Relaxed structures: NbW2Mo3C6

In NbW2Mo3C6, every Nb atom was replaced by V, Hf or Ta. Each began in the structure of NbW2Mo3C6, and the atoms and the lattice relaxed within its symmetry.

NbW2Mo3C6 (P3m1), relaxed in PBEsol (SIESTA):
{"group": "P3m1", "cell": {"a": 2.916, "c": 16.976}, "sites": [["C", "1c", "2/3", "1/3", 0.0807], ["C", "1c", "2/3", "1/3", 0.245], ["C", "1c", "2/3", "1/3", 0.422], ["C", "1c", "2/3", "1/3", 0.5854], ["C", "1c", "2/3", "1/3", 0.7509], ["C", "1c", "2/3", "1/3", 0.916], ["Mo", "1a", 0, 0, 0.5015], ["Mo", "1a", 0, 0, 0.8336], ["Mo", "1a", 0, 0, 0.9987], ["Nb", "1a", 0, 0, 0.3336], ["W", "1a", 0, 0, 0.1649], ["W", "1a", 0, 0, 0.6676]]}

VW2Mo3C6 (P3m1), relaxed in PBE (GPAW):
{"group": "P3m1", "cell": {"a": 2.907, "c": 16.829}, "sites": [["C", "1c", "2/3", "1/3", 0.085], ["C", "1c", "2/3", "1/3", 0.253], ["C", "1c", "2/3", "1/3", 0.4141], ["C", "1c", "2/3", "1/3", 0.581], ["C", "1c", "2/3", "1/3", 0.7495], ["C", "1c", "2/3", "1/3", 0.9174], ["Mo", "1a", 0, 0, 0.0015], ["Mo", "1a", 0, 0, 0.4959], ["Mo", "1a", 0, 0, 0.8336], ["V", "1a", 0, 0, 0.3337], ["W", "1a", 0, 0, 0.1705], ["W", "1a", 0, 0, 0.6648]]}

VW2Mo3C6 (P3m1), relaxed in PBEsol (SIESTA):
{"group": "P3m1", "cell": {"a": 2.888, "c": 16.743}, "sites": [["C", "1c", "2/3", "1/3", 0.0851], ["C", "1c", "2/3", "1/3", 0.2532], ["C", "1c", "2/3", "1/3", 0.4138], ["C", "1c", "2/3", "1/3", 0.5808], ["C", "1c", "2/3", "1/3", 0.7495], ["C", "1c", "2/3", "1/3", 0.9174], ["Mo", "1a", 0, 0, 0.0016], ["Mo", "1a", 0, 0, 0.4958], ["Mo", "1a", 0, 0, 0.8336], ["V", "1a", 0, 0, 0.3337], ["W", "1a", 0, 0, 0.1706], ["W", "1a", 0, 0, 0.6648]]}

HfW2Mo3C6 (P3m1), relaxed in PBE (GPAW):
{"group": "P3m1", "cell": {"a": 2.955, "c": 17.149}, "sites": [["C", "1c", "2/3", "1/3", 0.0784], ["C", "1c", "2/3", "1/3", 0.2402], ["C", "1c", "2/3", "1/3", 0.4267], ["C", "1c", "2/3", "1/3", 0.5878], ["C", "1c", "2/3", "1/3", 0.7515], ["C", "1c", "2/3", "1/3", 0.9153], ["Hf", "1a", 0, 0, 0.3337], ["Mo", "1a", 0, 0, 0.5036], ["Mo", "1a", 0, 0, 0.8336], ["Mo", "1a", 0, 0, 0.9976], ["W", "1a", 0, 0, 0.1628], ["W", "1a", 0, 0, 0.6687]]}

HfW2Mo3C6 (P3m1), relaxed in PBEsol (SIESTA):
{"group": "P3m1", "cell": {"a": 2.934, "c": 17.049}, "sites": [["C", "1c", "2/3", "1/3", 0.0786], ["C", "1c", "2/3", "1/3", 0.2407], ["C", "1c", "2/3", "1/3", 0.4262], ["C", "1c", "2/3", "1/3", 0.5875], ["C", "1c", "2/3", "1/3", 0.7515], ["C", "1c", "2/3", "1/3", 0.9154], ["Hf", "1a", 0, 0, 0.3337], ["Mo", "1a", 0, 0, 0.5034], ["Mo", "1a", 0, 0, 0.8337], ["Mo", "1a", 0, 0, 0.9978], ["W", "1a", 0, 0, 0.163], ["W", "1a", 0, 0, 0.6687]]}

TaW2Mo3C6 (P3m1), relaxed in PBE (GPAW):
{"group": "P3m1", "cell": {"a": 2.935, "c": 17.066}, "sites": [["C", "1c", "2/3", "1/3", 0.0806], ["C", "1c", "2/3", "1/3", 0.2451], ["C", "1c", "2/3", "1/3", 0.422], ["C", "1c", "2/3", "1/3", 0.5855], ["C", "1c", "2/3", "1/3", 0.7509], ["C", "1c", "2/3", "1/3", 0.9159], ["Mo", "1a", 0, 0, 0.5017], ["Mo", "1a", 0, 0, 0.8336], ["Mo", "1a", 0, 0, 0.9987], ["Ta", "1a", 0, 0, 0.3336], ["W", "1a", 0, 0, 0.1647], ["W", "1a", 0, 0, 0.6677]]}

TaW2Mo3C6 (P3m1), relaxed in PBEsol (SIESTA):
{"group": "P3m1", "cell": {"a": 2.916, "c": 16.969}, "sites": [["C", "1c", "2/3", "1/3", 0.0808], ["C", "1c", "2/3", "1/3", 0.2455], ["C", "1c", "2/3", "1/3", 0.4215], ["C", "1c", "2/3", "1/3", 0.5853], ["C", "1c", "2/3", "1/3", 0.7509], ["C", "1c", "2/3", "1/3", 0.916], ["Mo", "1a", 0, 0, 0.5015], ["Mo", "1a", 0, 0, 0.8336], ["Mo", "1a", 0, 0, 0.9988], ["Ta", "1a", 0, 0, 0.3336], ["W", "1a", 0, 0, 0.1649], ["W", "1a", 0, 0, 0.6676]]}
